Relaxed structures: In3Ga2Al3N8

In In3Ga2Al3N8, one Ga atom in 4 (site 2 of 2) was replaced by Zn, Ge or Pb. All runs used one cell of 32 atoms, in which the atoms and the lattice relaxed.

Zn substituting for Ga (site 2 of 2) in In3Ga2Al3N8 (Cmm2), 1 in 4, spin-polarized, relaxed in r2SCAN (VASP):
32
Lattice="0 -6.5122 0 -6.5362 0 0 -3.2681 3.2561 -9.3898" pbc="T T T"
N -6.536 -1.664 -8.532
N -3.268 -1.575 -8.506
N -3.268 1.575 -8.506
N -6.536 1.664 -8.532
In -8.163 -1.625 -7.14
In -4.91 -1.625 -7.14
In -8.163 1.625 -7.14
In -4.91 1.625 -7.14
N -8.258 -3.256 -5.791
N -4.814 -3.256 -5.791
N -8.056 0 -5.744
N -5.016 0 -5.744
In -6.536 -3.256 -4.531
Zn -3.268 -3.256 -4.495
Ga -6.536 0 -4.512
In -3.268 0 -4.524
N -6.536 -4.986 -3.275
N -6.536 -1.526 -3.275
N -3.268 -4.823 -3.215
N -3.268 -1.689 -3.215
Al -4.909 -4.889 -2.257
Al -1.627 -4.889 -2.257
Al -4.909 -1.623 -2.257
Al -1.627 -1.623 -2.257
N -4.966 -3.256 -1.25
N -1.571 -3.256 -1.25
N -4.865 0 -1.228
N -1.671 0 -1.228
Al -6.536 -3.256 -0.171
Ga -3.268 -3.256 -0.206
Ga -6.536 0 -0.168
Al -3.268 0 -0.179

Zn substituting for Ga (site 2 of 2) in In3Ga2Al3N8 (Cmm2), 1 in 4, spin-polarized, relaxed in PBEsol (VASP):
32
Lattice="0 -6.5118 0 -6.5337 0 0 -3.2668 3.2559 -9.3655" pbc="T T T"
N -6.534 -1.657 -8.505
N -3.267 -1.581 -8.477
N -3.267 1.581 -8.477
N -6.534 1.657 -8.505
In -8.159 -1.626 -7.117
In -4.909 -1.626 -7.117
In -8.159 1.626 -7.117
In -4.909 1.626 -7.117
N -8.258 -3.256 -5.774
N -4.809 -3.256 -5.774
N -8.053 0 -5.73
N -5.015 0 -5.73
In -6.534 -3.256 -4.524
Zn -3.267 -3.256 -4.486
Ga -6.534 0 -4.505
In -3.267 0 -4.515
N -6.534 -4.987 -3.276
N -6.534 -1.525 -3.276
N -3.267 -4.821 -3.218
N -3.267 -1.69 -3.218
Al -4.906 -4.889 -2.256
Al -1.628 -4.889 -2.256
Al -4.906 -1.623 -2.256
Al -1.628 -1.623 -2.256
N -4.959 -3.256 -1.243
N -1.575 -3.256 -1.243
N -4.869 0 -1.221
N -1.665 0 -1.221
Al -6.534 -3.256 -0.165
Ga -3.267 -3.256 -0.202
Ga -6.534 0 -0.163
Al -3.267 0 -0.175

Ge substituting for Ga (site 2 of 2) in In3Ga2Al3N8 (Cmm2), 1 in 4, relaxed in r2SCAN (VASP):
32
Lattice="0 -6.5537 0 -6.5856 0 0 -3.2928 3.2768 -9.277" pbc="T T T"
N -6.586 -1.691 -8.418
N -3.293 -1.597 -8.423
N -3.293 1.597 -8.423
N -6.586 1.691 -8.418
In -8.232 -1.641 -7.04
In -4.94 -1.641 -7.04
In -8.232 1.641 -7.04
In -4.94 1.641 -7.04
N -8.104 0 -5.674
N -5.067 0 -5.674
N -8.41 -3.277 -5.608
N -4.761 -3.277 -5.608
In -6.586 -3.277 -4.475
Ga -6.586 0 -4.455
In -3.293 0 -4.515
Ge -3.293 -3.277 -4.443
N -3.293 -4.777 -3.259
N -3.293 -1.777 -3.259
N -6.586 -5.016 -3.221
N -6.586 -1.538 -3.221
Al -4.955 -4.911 -2.232
Al -1.63 -4.911 -2.232
Al -4.955 -1.643 -2.232
Al -1.63 -1.643 -2.232
N -4.868 0 -1.258
N -1.718 0 -1.258
N -4.993 -3.277 -1.24
N -1.592 -3.277 -1.24
Al -6.586 -3.277 -0.171
Ga -3.293 -3.277 -0.174
Ga -6.586 0 -0.187
Al -3.293 0 -0.173

Ge substituting for Ga (site 2 of 2) in In3Ga2Al3N8 (Cmm2), 1 in 4, relaxed in PBEsol (VASP):
32
Lattice="0 -6.5551 0 -6.5836 0 0 -3.2918 3.2776 -9.2526" pbc="T T T"
N -6.584 -1.685 -8.388
N -3.292 -1.604 -8.397
N -3.292 1.604 -8.397
N -6.584 1.685 -8.388
In -8.231 -1.64 -7.02
In -4.937 -1.64 -7.02
In -8.231 1.64 -7.02
In -4.937 1.64 -7.02
N -8.101 0 -5.659
N -5.066 0 -5.659
N -8.402 -3.278 -5.599
N -4.765 -3.278 -5.599
In -6.584 -3.278 -4.464
In -3.292 0 -4.506
Ge -3.292 -3.278 -4.44
Ga -6.584 0 -4.447
N -3.292 -4.778 -3.258
N -3.292 -1.777 -3.258
N -6.584 -5.018 -3.22
N -6.584 -1.537 -3.22
Al -4.953 -4.912 -2.228
Al -1.631 -4.912 -2.228
Al -4.953 -1.643 -2.228
Al -1.631 -1.643 -2.228
N -4.871 0 -1.25
N -1.713 0 -1.25
N -4.986 -3.278 -1.232
N -1.598 -3.278 -1.232
Al -6.584 -3.278 -0.166
Ga -3.292 -3.278 -0.168
Ga -6.584 0 -0.186
Al -3.292 0 -0.165

Pb substituting for Ga (site 2 of 2) in In3Ga2Al3N8 (Cmm2), 1 in 4, relaxed in r2SCAN (VASP):
32
Lattice="0 -6.6181 0 -6.6296 0 0 -3.3148 3.309 -9.3985" pbc="T T T"
N -6.63 -1.67 -8.597
N -6.63 1.67 -8.597
N -3.315 -1.584 -8.511
N -3.315 1.584 -8.511
In -8.25 -1.61 -7.191
In -5.009 -1.61 -7.191
In -8.25 1.61 -7.191
In -5.009 1.61 -7.191
N -8.21 -3.309 -5.921
N -5.05 -3.309 -5.921
N -8.169 0 -5.745
N -5.09 0 -5.745
In -6.63 -3.309 -4.503
Pb -3.315 -3.309 -4.546
Ga -6.63 0 -4.52
In -3.315 0 -4.538
N -6.63 -5.078 -3.264
N -6.63 -1.54 -3.264
N -3.315 -5.02 -3.101
N -3.315 -1.599 -3.101
Al -5.01 -4.999 -2.204
Al -1.62 -4.999 -2.204
Al -5.01 -1.619 -2.204
Al -1.62 -1.619 -2.204
N -5.05 -3.309 -1.268
N -1.579 -3.309 -1.268
N -4.961 0 -1.181
N -1.668 0 -1.181
Ga -3.315 -3.309 -0.251
Al -6.63 -3.309 -0.174
Al -3.315 0 -0.181
Ga -6.63 0 -0.112

Pb substituting for Ga (site 2 of 2) in In3Ga2Al3N8 (Cmm2), 1 in 4, relaxed in PBEsol (VASP):
32
Lattice="0 -6.6195 0 -6.6303 0 0 -3.3151 3.3098 -9.363" pbc="T T T"
N -6.63 -1.664 -8.559
N -6.63 1.664 -8.559
N -3.315 -1.591 -8.473
N -3.315 1.591 -8.473
In -8.252 -1.61 -7.16
In -5.009 -1.61 -7.16
In -8.252 1.61 -7.16
In -5.009 1.61 -7.16
N -8.215 -3.31 -5.893
N -5.045 -3.31 -5.893
N -8.168 0 -5.725
N -5.093 0 -5.725
In -6.63 -3.31 -4.486
Pb -3.315 -3.31 -4.531
Ga -6.63 0 -4.508
In -3.315 0 -4.53
N -6.63 -5.081 -3.261
N -6.63 -1.538 -3.261
N -3.315 -5.019 -3.101
N -3.315 -1.601 -3.101
Al -5.012 -5 -2.199
Al -1.619 -5 -2.199
Al -5.012 -1.62 -2.199
Al -1.619 -1.62 -2.199
N -5.046 -3.31 -1.262
N -1.585 -3.31 -1.262
N -4.966 0 -1.173
N -1.665 0 -1.173
Al -6.63 -3.31 -0.169
Ga -3.315 -3.31 -0.247
Al -3.315 0 -0.175
Ga -6.63 0 -0.106
